Relaxed structures: Sc5Bi4Te

Films of Sc5Bi4Te were cut with (100) or (110) faces. Each has the bulk's composition, and bare surfaces. Indices refer to the conventional cell of the ordered crystal (I4/m). The in-plane lattice was held at the bulk's, and all atoms relaxed.

The (100) surface of Sc5Bi4Te (I4/m), 9.3 Å film, relaxed in r2SCAN:
20
Lattice="5.9904 0 0 0 9.4621 0 0 0 21.4155" pbc="T T F"
Bi 0 0.883 6.234
Sc 2.995 0.651 6.733
Bi 2.995 7.332 7.196
Sc 0 7.628 7.503
Te 0 4.757 8.332
Sc 2.995 4.77 8.542
Sc 0 1.877 9.098
Bi 2.995 1.926 9.344
Bi 0 8.521 10.202
Sc 2.995 8.487 10.191
Sc 0 5.706 11.225
Bi 2.995 5.672 11.213
Bi 0 2.805 12.072
Sc 2.995 2.854 12.318
Sc 0 9.423 12.874
Te 2.995 9.436 13.084
Sc 2.995 6.565 13.913
Bi 0 6.861 14.219
Sc 0 4.08 14.683
Bi 2.995 3.848 15.181

The (100) surface of Sc5Bi4Te (I4/m), 9.3 Å film, relaxed in PBEsol:
20
Lattice="5.9184 0 0 0 9.345 0 0 0 21.4155" pbc="T T F"
Bi 0 0.89 6.276
Sc 2.959 0.673 6.785
Bi 2.959 7.253 7.235
Sc 0 7.53 7.547
Te 0 4.703 8.352
Sc 2.959 4.697 8.538
Sc 0 1.864 9.11
Bi 2.959 1.9 9.394
Bi 0 8.429 10.221
Sc 2.959 8.376 10.203
Sc 0 5.642 11.213
Bi 2.959 5.589 11.195
Bi 0 2.772 12.021
Sc 2.959 2.809 12.306
Sc 0 9.32 12.878
Te 2.959 9.314 13.064
Sc 2.959 6.487 13.868
Bi 0 6.765 14.181
Sc 0 4 14.63
Bi 2.959 3.783 15.139

The (110) surface of Sc5Bi4Te (I4/m), 13.2 Å film, relaxed in r2SCAN:
20
Lattice="5.9904 0 0 -2.9952 6.6907 0 0 0 24.9003" pbc="T T F"
Bi 2.995 1.349 6.245
Sc 0 1.545 6.743
Bi 0 4.173 7.665
Sc 2.995 3.795 7.914
Sc 2.995 0.077 9.035
Te 2.995 6.631 9.082
Sc 0 2.683 10.438
Bi 2.995 2.666 10.526
Bi 0 5.349 11.743
Sc 2.995 5.403 11.794
Sc 2.995 1.288 13.106
Bi 0 1.341 13.157
Bi 2.995 4.024 14.374
Sc 0 4.007 14.462
Te 2.995 0.06 15.818
Sc 2.995 6.614 15.866
Sc 2.995 2.896 16.986
Bi 0 2.517 17.235
Sc 0 5.145 18.157
Bi 2.995 5.341 18.656

The (110) surface of Sc5Bi4Te (I4/m), 13.2 Å film, relaxed in PBEsol:
20
Lattice="5.9184 0 0 -2.9592 6.6079 0 0 0 24.9003" pbc="T T F"
Bi 2.959 1.303 6.314
Sc 0 1.514 6.816
Bi 0 4.146 7.702
Sc 2.959 3.748 7.966
Sc 2.959 0.094 9.104
Te 2.959 6.528 9.125
Sc 0 2.613 10.43
Bi 2.959 2.651 10.57
Bi 0 5.252 11.746
Sc 2.959 5.367 11.8
Sc 2.959 1.241 13.101
Bi 0 1.355 13.155
Bi 2.959 3.957 14.33
Sc 0 3.995 14.47
Te 2.959 0.08 15.775
Sc 2.959 6.514 15.797
Sc 2.959 2.86 16.934
Bi 0 2.462 17.198
Sc 0 5.094 18.085
Bi 2.959 5.305 18.586
